Relaxed structures: InAlS3

One point defect at a time was put into InAlS3: Al vacancy; In vacancy. The perfect cell has 30 atoms. Its lattice was held, and the atoms relaxed.

A neutral Al vacancy in InAlS3 (R-3), 30-atom cell, relaxed in PBE (VASP):
29
Lattice="3.1712 -5.4927 0 3.1712 5.4927 0 0 0 17.2953" pbc="T T T"
In 3.208 -1.821 0.669
S 1.374 1.701 1.536
S 4.013 3.592 1.521
S 4.359 0.282 1.561
Al 0.078 0.082 2.74
Al 3.192 1.888 3.062
S 2.331 3.842 4.246
S 1.926 0.216 4.282
S 5.27 1.644 4.264
In 3.151 -1.77 5.266
In 6.219 0.044 6.278
S 4.087 -3.345 7.285
S 1.125 -1.939 7.258
S 3.866 -0.041 7.32
Al 2.998 1.915 8.446
Al 2.977 -1.759 8.815
S 2.011 0.127 9.931
S 5.073 -2.025 9.981
S 4.841 2.055 10.023
In 6.011 0.078 11.092
In 2.883 1.704 11.909
S 4.164 -0.204 12.942
S 3.838 -3.879 13
S 3.991 3.572 13.461
Al 3.308 -1.944 14.263
S 2.705 3.604 15.051
S 2.937 -3.556 15.925
S 2.625 -0.384 15.898
In 3.72 1.736 16.65

A neutral In vacancy in InAlS3 (R-3), 30-atom cell, spin-polarized, relaxed in PBE (VASP):
29
Lattice="3.1712 -5.4927 0 3.1712 5.4927 0 0 0 17.2953" pbc="T T T"
In 3.171 -1.831 0.5
S 4.248 0.251 1.517
S 1.264 1.689 1.517
S 4.001 3.553 1.517
Al 0 0 2.706
Al 3.171 1.831 3.049
S 1.911 0.141 4.233
S 5.264 1.584 4.233
S 2.338 3.767 4.233
In 3.171 -1.831 5.285
In 0 0 6.268
S 4.238 -3.416 7.286
S 1.265 -1.962 7.286
S 4.011 -0.114 7.286
Al 3.171 1.831 8.505
Al 3.171 -1.831 8.859
S 2.342 0.126 10.022
S 5.062 1.966 10.022
S 2.109 3.401 10.022
In 3.171 1.831 12.032
S 4 -3.707 13.071
S 1.132 -1.61 13.071
S 4.382 -0.175 13.071
Al 3.171 -1.831 14.265
Al 0 0 14.449
S 2.349 -3.583 15.779
S 5.1 -1.667 15.779
S 2.065 -0.243 15.779
In 3.171 1.831 16.752
